Relaxed structures from a DFT study of Zr on Zn's site in ZnTe (F-43m)

They can include metastable forms and reference structures, such as a clean host or a free molecule. Learned potentials proposed many of the starting structures, and made any amorphous part.

A periodic cell (Te27Zn26Zr, charge +2), relaxed in r2SCAN+rVV10:
54
Lattice="9.1221 0 -9.1221 0 9.1221 -9.1221 9.1221 9.1221 0" pbc="T T T"
Te 10.647 10.673 -16.725
Te 13.674 13.671 -16.704
Te 16.604 16.633 -16.598
Te 10.645 7.609 -13.662
Te 7.609 10.644 -13.655
Te 13.683 10.674 -13.684
Te 10.664 13.669 -13.694
Te 16.706 13.674 -13.673
Te 13.683 16.713 -13.683
Zn 6.097 6.105 -12.145
Zn 9.125 9.125 -12.139
Zn 12.146 12.154 -12.14
Te 10.775 16.635 -10.757
Te 16.696 10.704 -10.661
Te 13.689 13.675 -10.659
Te 10.641 4.588 -10.639
Te 7.603 7.606 -10.639
Te 13.666 7.606 -10.643
Te 4.592 10.646 -10.633
Te 10.638 10.637 -10.637
Te 7.612 13.669 -10.634
Zn 9.122 6.112 -9.122
Zn 6.104 9.125 -9.117
Zn 12.142 9.123 -9.123
Zn 9.124 12.147 -9.119
Zr 9.103 18.11 -9.14
Zn 6.021 3.111 -9.041
Zn 3.118 6.022 -9.044
Te 7.603 4.588 -7.603
Te 4.582 7.609 -7.596
Te 10.639 7.604 -7.605
Te 7.607 10.638 -7.604
Te 13.653 10.643 -7.608
Te 10.634 13.668 -7.607
Zn 3.042 3.061 -6.076
Zn 6.071 6.08 -6.065
Zn 12.15 6.106 -6.097
Zn 9.12 9.122 -6.101
Zn 6.104 12.156 -6.098
Zn 6.005 0.104 -6.003
Zn 9.047 3.106 -6.026
Zn 0.073 6.022 -6.002
Zn 3.09 9.082 -6.031
Te 4.56 4.554 -4.561
Te 7.603 7.605 -4.576
Te 10.634 10.642 -4.588
Zn 3.123 0.107 -3.117
Zn 0.079 3.11 -3.097
Zn 9.063 6.019 -3.111
Zn 3.055 6.081 -3.051
Zn 6.029 9.077 -3.093
Zn 6.081 3.063 -3.042
Zn 3.095 3.106 -0.073
Zn 6.01 6.02 -0.067

A periodic cell (Te27Zn26Zr, charge -2), relaxed in r2SCAN+rVV10:
54
Lattice="9.1221 0 -9.1221 0 9.1221 -9.1221 9.1221 9.1221 0" pbc="T T T"
Te 10.599 10.691 -16.779
Te 16.629 16.821 -16.801
Te 13.638 13.655 -16.686
Zn 18.176 15.329 -15.339
Zn 12.147 9.257 -15.233
Zn 15.104 12.1 -15.125
Zn 15.111 18.178 -15.142
Te 10.593 7.653 -13.756
Te 16.682 13.803 -13.827
Te 7.565 10.669 -13.726
Te 10.704 13.591 -13.667
Te 13.717 10.491 -13.648
Te 13.626 16.662 -13.615
Zn 12.125 6.167 -12.212
Zn 9.104 9.173 -12.186
Zn 12.335 12.145 -12.168
Zn 15.122 15.106 -12.093
Zn 12.133 18.233 -12.134
Te 16.309 11.085 -11.269
Te 10.624 4.615 -10.69
Te 7.568 7.613 -10.685
Te 4.548 10.67 -10.659
Te 10.633 10.667 -10.658
Te 7.572 13.742 -10.659
Te 13.605 7.613 -10.638
Te 10.625 16.678 -10.646
Te 13.768 13.569 -10.506
Zr 17.844 9.58 -9.623
Zn 9.095 12.194 -9.15
Zn 12.21 15.155 -9.226
Zn 12.137 3.094 -9.145
Zn 9.051 6.081 -9.137
Zn 15.092 6.098 -9.075
Zn 6.064 9.126 -9.123
Zn 12.112 9.129 -9.104
Zn 6.881 2.029 -8.423
Te 7.512 4.549 -7.659
Te 4.495 7.625 -7.638
Te 10.587 7.576 -7.609
Te 7.572 10.667 -7.614
Te 10.61 13.723 -7.634
Te 13.584 10.604 -7.52
Zn 9.1 3.147 -6.122
Zn 6.04 6.101 -6.146
Zn 12.107 6.072 -6.067
Zn 9.081 9.134 -6.09
Zn 12.111 12.213 -6.088
Te 4.521 4.597 -4.578
Te 7.603 7.536 -4.636
Te 10.638 10.643 -4.586
Zn 0.051 3.209 -3.224
Zn 9.18 6.057 -3.151
Zn 6.074 3.09 -3.065
Zn 7.044 8.223 -2.092

A periodic cell (Te27Zn26Zr, charge -2, atomic moments summing to 1.1 μB), relaxed in r2SCAN+rVV10:
54
Lattice="9.1221 0 -9.1221 0 9.1221 -9.1221 9.1221 9.1221 0" pbc="T T T"
Te 16.635 16.71 -16.753
Te 10.634 10.658 -16.729
Te 13.655 13.61 -16.659
Zn 18.178 15.26 -15.266
Zn 12.173 9.215 -15.188
Zn 15.204 18.222 -15.199
Zn 15.111 12.065 -15.1
Te 16.703 13.722 -13.766
Te 10.609 7.609 -13.733
Te 7.586 10.66 -13.692
Te 10.703 13.614 -13.703
Te 13.668 16.724 -13.691
Te 13.756 10.439 -13.61
Zn 12.261 12.064 -12.256
Zn 9.124 3.126 -12.198
Zn 12.13 6.109 -12.189
Zn 9.128 9.139 -12.18
Zn 15.191 15.186 -12.183
Zn 12.163 18.219 -12.157
Te 16.287 10.969 -11.091
Te 7.586 7.608 -10.659
Te 4.552 10.652 -10.65
Te 10.636 10.654 -10.652
Te 7.58 13.724 -10.654
Te 13.597 13.732 -10.671
Te 10.61 16.705 -10.729
Te 10.64 4.569 -10.646
Te 13.611 7.561 -10.635
Zr 17.911 9.38 -9.462
Zn 12.098 15.261 -9.182
Zn 12.148 3.05 -9.1
Zn 6.047 3.13 -9.138
Zn 9.117 6.101 -9.13
Zn 15.083 6.051 -9.062
Zn 6.069 9.138 -9.11
Zn 12.165 9.126 -9.132
Zn 9.096 12.189 -9.142
Te 7.601 4.566 -7.607
Te 4.511 7.614 -7.631
Te 10.642 7.606 -7.605
Te 7.591 10.654 -7.598
Te 13.693 10.652 -7.612
Te 10.619 13.7 -7.617
Zn 9.145 3.052 -6.092
Zn 6.061 6.108 -6.119
Zn 12.155 6.073 -6.084
Zn 9.113 9.122 -6.078
Zn 12.142 12.157 -6.105
Te 4.538 4.567 -4.589
Te 7.607 7.56 -4.633
Te 10.634 10.648 -4.558
Zn 9.167 6.047 -3.151
Zn 6.075 3.079 -3.04
Zn 7.144 8.073 -1.977

A periodic cell (Te27Zn26Zr, charge -4), relaxed in r2SCAN+rVV10:
54
Lattice="9.1221 0 -9.1221 0 9.1221 -9.1221 9.1221 9.1221 0" pbc="T T T"
Zn 15.213 15.225 -18.081
Zr 9.607 9.566 -17.777
Te 13.615 13.623 -16.874
Te 16.739 16.742 -16.648
Te 11.152 11.117 -16.232
Zn 15.035 12.22 -15.185
Zn 12.181 15.044 -15.21
Zn 9.088 6.125 -15.097
Zn 6.115 9.109 -15.108
Te 13.631 10.54 -13.751
Te 10.512 13.624 -13.782
Te 16.676 13.662 -13.684
Te 13.668 16.654 -13.716
Te 10.658 7.605 -13.578
Te 7.602 10.672 -13.585
Zn 12.191 12.218 -12.351
Zn 9.314 15.229 -12.184
Zn 9.142 3.17 -12.104
Zn 6.107 6.11 -12.148
Zn 12.239 6.192 -12.079
Zn 3.16 9.106 -12.147
Zn 9.158 9.17 -12.11
Zn 15.239 9.376 -12.142
Zn 6.173 12.25 -12.09
Te 4.677 10.675 -10.659
Te 13.671 13.681 -10.706
Te 10.732 4.655 -10.604
Te 7.643 7.617 -10.61
Te 13.8 7.701 -10.584
Te 10.701 10.718 -10.623
Te 16.776 10.765 -10.592
Te 7.683 13.797 -10.59
Te 10.729 16.75 -10.648
Zn 3.142 6.148 -9.153
Zn 6.133 3.191 -9.137
Zn 9.179 6.123 -9.081
Zn 6.15 9.178 -9.1
Zn 12.225 9.198 -9.086
Zn 9.178 12.24 -9.083
Te 4.677 7.622 -7.594
Te 10.706 7.652 -7.554
Te 7.639 10.722 -7.555
Te 13.759 10.715 -7.552
Te 10.703 13.768 -7.551
Te 7.647 4.653 -7.537
Zn 8.301 2.082 -7.007
Zn 2.119 8.262 -7.007
Zn 3.11 3.127 -6.032
Zn 6.184 6.201 -6.032
Zn 9.177 9.201 -6.036
Te 4.641 4.654 -4.505
Te 7.677 7.704 -4.463
Te 10.718 10.712 -4.504
Zn 2.128 2.076 -0.846

A periodic cell (Te27Zn26Zr, charge -3, atomic moments summing to 0.6 μB), relaxed in r2SCAN+rVV10:
54
Lattice="9.1221 0 -9.1221 0 9.1221 -9.1221 9.1221 9.1221 0" pbc="T T T"
Te 10.594 10.717 -16.794
Te 16.64 16.81 -16.801
Te 13.661 13.661 -16.683
Zn 12.13 9.3 -15.253
Zn 18.146 15.313 -15.334
Zn 15.11 12.11 -15.104
Te 10.588 7.661 -13.775
Te 16.714 13.769 -13.792
Te 7.558 10.68 -13.744
Te 10.693 13.622 -13.68
Te 13.702 10.501 -13.645
Te 13.65 16.668 -13.637
Zn 12.101 6.161 -12.223
Zn 9.098 9.18 -12.204
Zn 12.323 12.175 -12.184
Zn 12.138 18.218 -12.151
Zn 15.132 15.1 -12.11
Te 16.254 11.096 -11.23
Te 10.633 4.609 -10.683
Te 7.568 7.618 -10.692
Te 4.543 10.672 -10.672
Te 10.627 10.677 -10.672
Te 7.563 13.742 -10.671
Te 10.626 16.694 -10.677
Te 13.576 7.594 -10.64
Te 13.76 13.588 -10.515
Zr 17.826 9.561 -9.622
Zn 12.198 15.186 -9.26
Zn 9.091 12.205 -9.159
Zn 12.147 3.089 -9.121
Zn 9.058 6.083 -9.136
Zn 15.11 6.11 -9.081
Zn 6.056 9.133 -9.13
Zn 12.11 9.134 -9.12
Zn 6.949 1.972 -8.341
Te 7.501 4.572 -7.676
Te 4.484 7.639 -7.641
Te 10.595 7.586 -7.616
Te 7.569 10.674 -7.618
Te 10.609 13.735 -7.648
Te 13.569 10.623 -7.546
Zn 9.116 3.157 -6.153
Zn 6.056 6.121 -6.157
Zn 12.121 6.078 -6.076
Zn 9.08 9.129 -6.098
Zn 15.113 9.07 -6.062
Zn 12.095 12.204 -6.099
Te 4.512 4.607 -4.598
Te 7.59 7.563 -4.643
Te 10.634 10.639 -4.587
Zn 0.036 3.13 -3.136
Zn 6.063 3.095 -3.078
Zn 9.168 6.089 -3.145
Zn 7.025 8.223 -2.06

A periodic cell (Te27Zn26Zr, charge -1, atomic moments summing to 0.6 μB), relaxed in r2SCAN+rVV10:
54
Lattice="9.1221 0 -9.1221 0 9.1221 -9.1221 9.1221 9.1221 0" pbc="T T T"
Te 10.66 10.605 -16.718
Te 13.631 13.584 -16.68
Te 16.525 16.66 -16.683
Zn 9.089 6.151 -15.218
Zn 12.244 9.237 -15.118
Zn 15.109 12.066 -15.112
Te 16.68 13.728 -13.758
Te 10.632 7.63 -13.712
Te 7.583 10.66 -13.696
Te 10.697 13.568 -13.746
Te 13.65 16.723 -13.71
Te 13.835 10.46 -13.537
Zn 12.256 12.056 -12.258
Zn 9.113 3.178 -12.213
Zn 12.141 6.117 -12.169
Zn 9.119 9.139 -12.175
Zn 15.178 15.207 -12.174
Te 16.449 10.935 -10.898
Te 10.687 16.653 -10.821
Te 7.578 7.609 -10.664
Te 13.638 7.598 -10.659
Te 4.556 10.653 -10.657
Te 10.628 10.662 -10.66
Te 7.579 13.726 -10.675
Te 13.601 13.719 -10.677
Te 10.635 4.583 -10.642
Zr 17.989 9.189 -9.386
Zn 12.149 9.122 -9.152
Zn 9.089 12.194 -9.155
Zn 12.123 3.029 -9.125
Zn 6.003 3.161 -9.111
Zn 15.031 6.017 -9.112
Zn 3.027 6.143 -9.147
Zn 9.101 6.106 -9.131
Zn 6.074 9.136 -9.116
Te 7.584 4.575 -7.607
Te 4.528 7.631 -7.609
Te 10.634 7.608 -7.618
Te 7.586 10.665 -7.611
Te 13.635 10.681 -7.622
Te 10.6 13.735 -7.636
Zn 6.007 0.065 -6.054
Zn 9.117 3.028 -6.138
Zn 6.049 6.102 -6.102
Zn 12.136 6.061 -6.111
Zn 9.109 9.132 -6.102
Zn 12.107 12.207 -6.104
Te 4.526 4.574 -4.584
Te 7.611 7.569 -4.638
Te 10.603 10.676 -4.574
Zn 9.158 6.003 -3.22
Zn 3.065 0.058 -3.098
Zn 6.069 3.082 -3.056
Zn 7.191 8.041 -2.002

A periodic cell (Te27Zn26Zr, charge -1, atomic moments summing to 1.6 μB), relaxed in r2SCAN+rVV10:
54
Lattice="9.1221 0 -9.1221 0 9.1221 -9.1221 9.1221 9.1221 0" pbc="T T T"
Zr 9.353 9.378 -18.02
Te 13.709 13.715 -16.733
Te 16.708 16.689 -16.732
Te 10.975 10.945 -16.388
Zn 15.172 12.158 -15.214
Zn 18.195 15.185 -15.223
Zn 15.196 18.19 -15.236
Te 10.615 7.561 -13.685
Te 7.579 10.615 -13.702
Te 13.694 10.632 -13.671
Te 10.636 13.712 -13.659
Te 16.696 13.667 -13.695
Te 13.676 16.714 -13.691
Zn 12.149 6.075 -12.161
Zn 9.119 9.127 -12.174
Zn 6.07 12.135 -12.171
Zn 12.153 12.159 -12.191
Zn 18.194 12.151 -12.183
Zn 15.192 15.199 -12.172
Zn 12.13 18.19 -12.172
Te 10.62 4.542 -10.662
Te 13.677 7.588 -10.652
Te 4.538 10.615 -10.663
Te 16.67 10.647 -10.698
Te 7.584 13.666 -10.66
Te 13.67 13.667 -10.665
Te 10.635 16.685 -10.663
Te 7.595 7.594 -10.648
Te 10.636 10.636 -10.649
Zn 15.186 12.149 -9.173
Zn 12.14 15.187 -9.17
Zn 9.119 6.076 -9.123
Zn 6.066 9.125 -9.124
Zn 12.169 9.123 -9.129
Zn 9.113 12.174 -9.129
Te 7.581 4.542 -7.623
Te 4.555 7.562 -7.625
Te 10.636 7.595 -7.607
Te 7.592 10.634 -7.607
Te 13.682 10.636 -7.606
Te 10.637 13.675 -7.606
Zn 6.081 6.074 -6.096
Zn 12.159 6.072 -6.085
Zn 9.114 9.123 -6.075
Zn 12.155 12.159 -6.089
Zn 9.067 3.103 -6.018
Zn 3.093 9.024 -6.025
Te 4.555 4.55 -4.566
Te 7.591 7.587 -4.567
Te 10.638 10.636 -4.563
Zn 6.067 9.119 -3.056
Zn 9.116 6.088 -3.031
Zn 3.102 3.105 -0.05
Zn 6.095 6.092 -0.006

A periodic cell (Te27Zn26Zr, charge +1, atomic moments summing to 0.7 μB), relaxed in r2SCAN+rVV10:
54
Lattice="9.1221 0 -9.1221 0 9.1221 -9.1221 9.1221 9.1221 0" pbc="T T T"
Te 10.694 10.733 -16.687
Te 13.662 13.657 -16.707
Te 16.575 16.588 -16.605
Te 10.64 7.604 -13.684
Te 7.606 10.642 -13.676
Te 13.682 10.649 -13.683
Te 10.657 13.663 -13.694
Te 16.713 13.669 -13.674
Te 13.682 16.719 -13.683
Zn 6.089 6.094 -12.153
Zn 9.124 9.128 -12.152
Zn 12.159 12.161 -12.151
Te 10.79 16.593 -10.761
Te 16.662 10.754 -10.69
Te 13.696 13.666 -10.652
Te 10.65 4.587 -10.649
Te 7.601 7.6 -10.644
Te 13.683 7.603 -10.641
Te 4.576 10.647 -10.64
Te 10.642 10.642 -10.642
Te 7.604 13.681 -10.641
Zn 6.047 3.098 -9.07
Zn 3.11 6.028 -9.083
Zn 9.123 6.1 -9.119
Zn 6.092 9.128 -9.12
Zn 12.156 9.129 -9.12
Zn 9.124 12.164 -9.12
Zr 9.108 18.133 -9.133
Te 7.596 4.586 -7.59
Te 4.564 7.605 -7.6
Te 10.644 7.601 -7.599
Te 7.602 10.642 -7.601
Te 13.672 10.646 -7.602
Te 10.641 13.682 -7.603
Zn 3.039 3.055 -6.076
Zn 6.07 6.1 -6.065
Zn 12.157 6.094 -6.086
Zn 3.07 9.104 -6.051
Zn 9.123 9.128 -6.087
Zn 6.09 12.161 -6.086
Zn 6.026 0.069 -6.025
Zn 9.079 3.09 -6.049
Zn 0.034 6.036 -6.025
Te 4.561 4.559 -4.561
Te 7.605 7.603 -4.558
Te 10.639 10.642 -4.566
Zn 3.102 0.071 -3.092
Zn 0.05 3.098 -3.074
Zn 9.096 6.032 -3.096
Zn 3.055 6.1 -3.053
Zn 6.054 9.104 -3.068
Zn 6.086 3.056 -3.043
Zn 3.071 3.088 -0.045
Zn 6.008 6.017 -0.03

A periodic cell (Te27Zn26Zr, charge -1, atomic moments summing to 0.6 μB), relaxed in r2SCAN+rVV10:
54
Lattice="9.1221 0 -9.1221 0 9.1221 -9.1221 9.1221 9.1221 0" pbc="T T T"
Zn 12.071 12.068 -18.174
Zn 15.078 15.188 -18.084
Te 10.546 10.458 -16.838
Te 13.644 13.588 -16.684
Te 16.731 16.754 -16.723
Zn 9.204 12.063 -15.308
Zn 9.11 6.122 -15.203
Zn 12.141 9.214 -15.235
Zn 15.246 12.174 -15.159
Zn 12.2 15.21 -15.188
Te 10.662 7.623 -13.678
Te 13.724 10.636 -13.656
Te 7.615 10.666 -13.679
Te 10.715 13.574 -13.749
Te 16.745 13.701 -13.658
Te 13.695 16.741 -13.674
Zn 9.319 15.146 -12.286
Zn 6.093 6.109 -12.152
Zn 9.134 9.144 -12.168
Zn 9.115 3.052 -12.125
Zn 12.16 6.111 -12.134
Zn 15.278 9.352 -12.066
Zn 12.227 12.171 -12.132
Te 10.672 4.566 -10.621
Te 7.623 7.614 -10.628
Te 4.575 10.663 -10.636
Te 10.649 10.666 -10.634
Te 7.649 13.721 -10.621
Te 13.712 13.701 -10.62
Te 10.64 16.74 -10.641
Te 13.602 7.624 -10.541
Te 16.984 10.712 -10.389
Zn 6.122 3.047 -9.132
Zn 3.043 6.12 -9.128
Zn 9.138 6.079 -9.108
Zn 6.086 9.143 -9.115
Zn 9.164 12.201 -9.088
Zn 12.139 9.191 -9.048
Te 7.627 4.564 -7.573
Te 4.581 7.619 -7.582
Te 10.662 7.596 -7.58
Te 7.624 10.659 -7.598
Te 13.689 10.691 -7.577
Te 10.664 13.716 -7.577
Zn 6.09 0.016 -6.089
Zn 6.124 6.111 -6.073
Zn 9.193 9.179 -6.088
Zn 3.07 3.1 -6.048
Te 7.729 7.595 -4.612
Te 10.668 10.689 -4.55
Te 4.59 4.616 -4.532
Zn 3.034 0.01 -3.029
Zn 6.104 3.084 -3.025
Zr 7.675 7.768 -1.442

A periodic cell (Te27Zn26Zr, charge -3, atomic moments summing to 0.5 μB), relaxed in r2SCAN+rVV10:
54
Lattice="9.1221 0 -9.1221 0 9.1221 -9.1221 9.1221 9.1221 0" pbc="T T T"
Zn 15.239 15.248 -18.094
Zr 9.613 9.702 -17.747
Te 13.645 13.63 -16.885
Te 16.775 16.792 -16.681
Te 11.159 11.248 -16.203
Zn 15.043 12.186 -15.21
Zn 12.164 15.012 -15.221
Zn 15.187 18.197 -15.152
Zn 9.08 6.136 -15.107
Te 13.646 10.53 -13.747
Te 10.501 13.642 -13.726
Te 16.665 13.66 -13.72
Te 13.651 16.622 -13.738
Te 10.659 7.615 -13.605
Te 7.526 10.605 -13.56
Zn 12.179 12.18 -12.349
Zn 6.104 6.094 -12.165
Zn 3.126 9.075 -12.191
Zn 9.129 3.185 -12.146
Zn 12.235 6.192 -12.102
Zn 9.158 9.139 -12.102
Zn 15.241 9.332 -12.143
Zn 6.161 12.298 -12.102
Zn 9.298 15.263 -12.127
Te 4.707 10.617 -10.727
Te 13.663 13.661 -10.727
Te 10.733 4.623 -10.639
Te 7.652 7.566 -10.608
Te 13.787 7.685 -10.591
Te 10.686 10.696 -10.628
Te 16.781 10.765 -10.602
Te 7.681 13.789 -10.583
Te 10.715 16.805 -10.599
Zn 3.154 6.133 -9.183
Zn 6.098 3.168 -9.142
Zn 9.199 6.076 -9.072
Zn 6.159 9.145 -9.105
Zn 12.203 9.174 -9.098
Zn 9.177 12.226 -9.083
Te 4.662 7.612 -7.605
Te 10.7 7.623 -7.557
Te 7.639 10.695 -7.573
Te 13.729 10.702 -7.564
Te 10.691 13.781 -7.569
Te 7.6 4.63 -7.55
Zn 2.133 8.337 -7.016
Zn 8.499 2.284 -6.709
Zn 3.075 3.117 -6.051
Zn 6.156 6.195 -6.012
Zn 9.166 9.177 -6.048
Te 4.612 4.641 -4.524
Te 7.673 7.685 -4.466
Te 10.694 10.701 -4.515
Zn 2.336 2.167 -0.722

A periodic cell (Te27Zn26Zr, atomic moments summing to 1.3 μB), relaxed in r2SCAN+rVV10:
54
Lattice="9.1221 0 -9.1221 0 9.1221 -9.1221 9.1221 9.1221 0" pbc="T T T"
Zn 12.071 12.071 -18.173
Zn 15.126 15.143 -18.055
Te 10.491 10.482 -16.882
Te 13.624 13.603 -16.677
Te 16.732 16.738 -16.669
Zn 12.082 9.21 -15.29
Zn 9.199 12.071 -15.301
Zn 9.139 6.089 -15.175
Zn 6.085 9.153 -15.171
Zn 15.244 12.183 -15.17
Zn 12.191 15.228 -15.177
Te 10.666 7.629 -13.676
Te 7.63 10.668 -13.669
Te 13.647 10.664 -13.724
Te 10.688 13.606 -13.744
Te 16.744 13.688 -13.652
Te 13.706 16.728 -13.663
Zn 12.178 6.112 -12.154
Zn 9.135 9.138 -12.157
Zn 3.08 9.156 -12.161
Zn 15.205 9.366 -12.166
Zn 9.323 15.153 -12.236
Zn 9.159 3.072 -12.138
Zn 6.109 6.103 -12.141
Zn 12.2 12.185 -12.132
Te 10.683 4.583 -10.613
Te 7.625 7.615 -10.625
Te 13.7 7.644 -10.595
Te 4.584 10.669 -10.619
Te 10.661 10.651 -10.632
Te 7.644 13.685 -10.604
Te 13.717 13.689 -10.63
Te 10.704 16.751 -10.629
Te 16.833 10.693 -10.535
Zn 6.107 3.073 -9.092
Zn 3.076 6.092 -9.114
Zn 9.138 6.093 -9.11
Zn 6.095 9.138 -9.114
Zn 12.168 9.183 -9.061
Zn 9.184 12.17 -9.069
Te 7.635 4.58 -7.566
Te 4.575 7.628 -7.583
Te 10.665 7.606 -7.584
Te 7.622 10.652 -7.589
Te 13.701 10.675 -7.569
Te 10.674 13.705 -7.578
Zn 3.071 3.085 -6.058
Zn 6.095 6.109 -6.073
Zn 9.19 9.182 -6.08
Te 4.589 4.596 -4.539
Te 7.653 7.644 -4.549
Te 10.682 10.676 -4.547
Zn 6.091 3.063 -3.038
Zr 7.76 7.739 -1.366

A periodic cell (Te27Zn26Zr, charge +1, atomic moments summing to 0.7 μB), relaxed in r2SCAN+rVV10:
54
Lattice="9.1221 0 -9.1221 0 9.1221 -9.1221 9.1221 9.1221 0" pbc="T T T"
Zn 12.061 12.056 -18.181
Zn 15.068 15.134 -18.029
Te 10.488 10.462 -16.889
Te 13.615 13.572 -16.665
Te 16.711 16.724 -16.689
Zn 12.085 9.214 -15.286
Zn 9.192 12.052 -15.315
Zn 9.166 6.096 -15.155
Zn 12.193 15.228 -15.185
Te 10.709 13.572 -13.765
Te 10.672 7.643 -13.668
Te 7.628 10.667 -13.67
Te 13.658 10.655 -13.716
Te 16.746 13.697 -13.653
Te 13.705 16.721 -13.666
Zn 9.348 15.125 -12.302
Zn 9.186 3.099 -12.153
Zn 12.169 6.102 -12.167
Zn 9.126 9.138 -12.152
Zn 15.205 9.363 -12.154
Zn 6.116 6.111 -12.135
Zn 12.211 12.171 -12.12
Te 10.683 16.72 -10.66
Te 10.69 4.586 -10.604
Te 7.625 7.617 -10.622
Te 13.723 7.624 -10.588
Te 4.581 10.667 -10.62
Te 10.652 10.655 -10.632
Te 13.717 13.696 -10.63
Te 7.629 13.757 -10.623
Te 16.844 10.681 -10.523
Zn 6.089 3.099 -9.064
Zn 3.094 6.093 -9.085
Zn 9.135 6.099 -9.112
Zn 6.099 9.14 -9.12
Zn 12.158 9.188 -9.056
Zn 9.18 12.187 -9.073
Te 7.643 4.583 -7.558
Te 4.58 7.642 -7.578
Te 10.664 7.604 -7.583
Te 7.623 10.657 -7.595
Te 13.694 10.679 -7.573
Te 10.67 13.716 -7.578
Zn 3.065 3.095 -6.059
Zn 6.082 6.103 -6.079
Zn 9.194 9.187 -6.085
Zn 6.06 0.048 -6.039
Zn 6.136 12.173 -6.038
Te 10.678 10.681 -4.55
Te 4.584 4.599 -4.543
Te 7.662 7.62 -4.517
Zn 3.087 0.047 -3.062
Zn 6.077 3.062 -3.05
Zr 7.794 7.759 -1.335

A periodic cell (Te64Zn63Zr, charge +2), relaxed in r2SCAN+rVV10:
128
Lattice="-12.1628 0 12.1628 0 12.1628 12.1628 -12.1628 12.1628 0" pbc="T T T"
Zn -6.078 6.083 0.023
Zn -3.117 3.125 0.077
Zn -9.035 9.049 0.069
Zn -3.133 0.091 3.133
Zn -6.1 3.065 3.058
Zn -0.076 3.125 3.117
Zn -9.111 6.076 3.054
Zn -3.058 6.104 3.059
Zn -12.097 9.048 3.129
Zn -6.066 9.114 3.059
Zn -9.052 12.101 3.114
Te -4.563 4.566 4.565
Te -7.601 7.603 4.563
Te -10.642 10.646 4.588
Te -13.682 13.689 4.59
Zn -6.081 0.025 6.082
Zn -9.106 3.065 6.063
Zn -3.056 3.065 6.101
Zn -12.141 6.082 6.087
Zn -6.08 6.092 6.084
Zn -0.022 6.082 6.078
Zn -15.199 9.131 6.1
Zn -9.106 9.113 6.097
Zn -3.055 9.116 6.069
Zn -6.083 12.146 6.081
Zn -12.162 12.169 6.115
Zn -9.126 15.204 6.095
Te -7.599 4.566 7.601
Te -10.643 7.607 7.606
Te -4.56 7.604 7.604
Te -13.684 10.644 7.609
Te -7.605 10.645 7.606
Te -16.721 13.684 7.605
Te -10.64 13.688 7.609
Te -13.683 16.724 7.608
Zn -9.029 0.092 9.031
Zn -12.089 3.124 9.048
Zn -0.065 9.046 9.037
Zn -6.063 3.065 9.107
Zn -15.199 6.101 9.127
Zn -9.105 6.104 9.106
Zn -3.051 6.077 9.113
Zn -18.227 9.131 9.128
Zn -12.158 9.133 9.127
Zn -6.096 9.114 9.108
Zn -3.116 12.102 9.05
Zn -15.199 12.174 9.128
Zn -9.127 12.164 9.127
Zn -12.166 15.205 9.128
Zn -6.096 15.205 9.126
Zn -9.125 18.233 9.127
Te -10.643 4.591 10.644
Te -13.686 7.612 10.641
Te -7.604 7.607 10.644
Te -16.718 10.644 10.642
Te -10.643 10.646 10.645
Te -4.585 10.646 10.644
Te -19.735 13.689 10.646
Te -13.682 13.685 10.645
Te -7.608 13.688 10.641
Te -16.719 16.724 10.644
Te -10.641 16.721 10.643
Te -13.68 19.751 10.646
Zn -9.047 3.125 12.087
Zn -6.086 6.082 12.142
Zn -3.128 9.045 12.096
Zn -12.163 6.123 12.164
Zn -15.2 9.133 12.168
Zn -9.126 9.133 12.159
Zn -18.211 12.169 12.166
Zn -12.163 12.169 12.164
Zn -6.114 12.169 12.163
Zn -15.198 15.205 12.16
Zn -9.127 15.205 12.167
Zn -12.162 18.221 12.165
Zr -12.16 24.273 12.167
Te -13.683 4.592 13.684
Te -16.721 7.607 13.684
Te -10.64 7.611 13.687
Te -19.739 10.647 13.686
Te -13.682 10.646 13.683
Te -7.607 10.644 13.686
Te -16.717 13.689 13.687
Te -10.643 13.685 13.683
Te -4.589 13.69 13.684
Te -22.752 13.752 13.736
Te -19.754 16.736 13.692
Te -13.684 16.722 13.686
Te -7.606 16.725 13.684
Te -16.742 19.748 13.697
Te -10.644 19.752 13.683
Te -13.785 22.727 13.782
Zn -9.127 6.1 15.2
Zn -12.167 9.133 15.2
Zn -6.098 9.131 15.2
Zn -15.199 12.165 15.2
Zn -9.127 12.173 15.2
Zn -18.231 15.204 15.201
Zn -12.159 15.204 15.2
Zn -15.2 18.233 15.201
Te -13.682 7.608 16.723
Te -16.72 10.645 16.722
Te -10.641 10.644 16.72
Te -19.753 13.692 16.736
Te -13.685 13.688 16.719
Te -7.604 13.684 16.723
Te -22.797 16.736 16.736
Te -16.727 16.726 16.727
Te -10.642 16.724 16.721
Te -13.695 19.748 16.743
Te -19.765 19.764 16.724
Te -16.738 22.795 16.741
Zn -9.126 9.131 18.228
Zn -12.164 12.169 18.214
Zn -15.201 15.205 18.231
Zn -18.244 18.253 18.245
Te -13.683 10.647 19.745
Te -10.643 13.69 19.738
Te -22.792 19.748 19.747
Te -16.736 13.695 19.754
Te -19.763 16.726 19.763
Te -13.692 16.735 19.756
Te -16.724 19.765 19.766
Te -19.748 22.795 19.75
Te -22.705 22.728 22.707
Te -13.735 13.747 22.759
Te -16.734 16.735 22.797
Te -19.747 19.75 22.795
